Orthorhombic VFeAu4 from first principles

This crystal was built from NbFePd4 (Cmmm) by replacing Nb by V, then replacing Pd by Au.

How was it computed?
PBEsol: plane-wave DFT (our DFT code), gave the structure
r2SCAN: meta-GGA DFT (our DFT code), relaxed for itself
MGGAC: meta-GGA DFT (VASP), at the PBEsol geometry

Computing times, on virtual CPUs of a shared AMD EPYC server
Method | k-points | One run
PBEsol (our DFT code) | 8×8×3 | 2.5 min on 1 CPU
r2SCAN (our DFT code) | 8×8×3 | 1.6 min on 2 CPUs
MGGAC (VASP) | 8×8×3 | not given
PBEsol+DMFT (w2dynamics) | 8×10×10 | not given
One run is the wall time to compute the 12-atom cell from scratch, at fixed geometry with those k-points, plus any analysis of its bands, orbitals and charges, which differs between methods. DMFT's k-points and times are for primitive cells, which can have fewer atoms, and one run covers its bands and all the iterations of its loop.

MGGAC is a meta-GGA whose exchange comes from a model hole and depends on the kinetic energy density alone. The density of states is a broadened average over interpolated bands, and can be 20% or more from the value at the Fermi level itself. Bulk VFeAu4 was computed with one antiparallel order, which can lower its symmetry. At its relaxed geometry under PBEsol, the parallel order ends within 15 meV per magnetic atom, so the true order is left open.

What does the calculation predict?
Property | Method and value
Spin moment per atom (μB) | r2SCAN gives 0.39, MGGAC gives 0.40
Density of states within 0.4 eV of E_F (states/eV per atom) | r2SCAN gives 0.64, MGGAC gives 0.62

PBEsol in the program Quantum ESPRESSO has no result, as it failed a test of convergence. r2SCAN-L in the program VASP has no result, as it failed a test of convergence. Dynamical mean-field theory (PBEsol+DMFT in w2dynamics; U = 6.6 eV and J = 0.82 eV on Fe d; U = 4.9 eV and J = 0.64 eV on V d) describes the paramagnet at 600 K. Such results depend on U and J. The paramagnet is a bad metal, in which d electrons of Fe scatter too strongly to form quasiparticles, so it has no mass enhancement. It has unscreened d moments of up to 2.4 μB.

What is known of its stability?
At 0 K, PBEsol finds no imaginary vibration at the zone centre. In PBEsol it is unstable against its elements.

Where are the atoms?
data_VFeAu4
_symmetry_space_group_name_H-M 'Cmmm'
_symmetry_Int_Tables_number 65
_cell_length_a 3.971
_cell_length_b 11.915
_cell_length_c 3.951
_cell_angle_alpha 90
_cell_angle_beta 90
_cell_angle_gamma 90
loop_
_atom_site_label
_atom_site_fract_x
_atom_site_fract_y
_atom_site_fract_z
Fe1 0 0.5 0.5
V1 0 0 0
Au1 0 0.3444 0
Au2 0 0.1568 0.5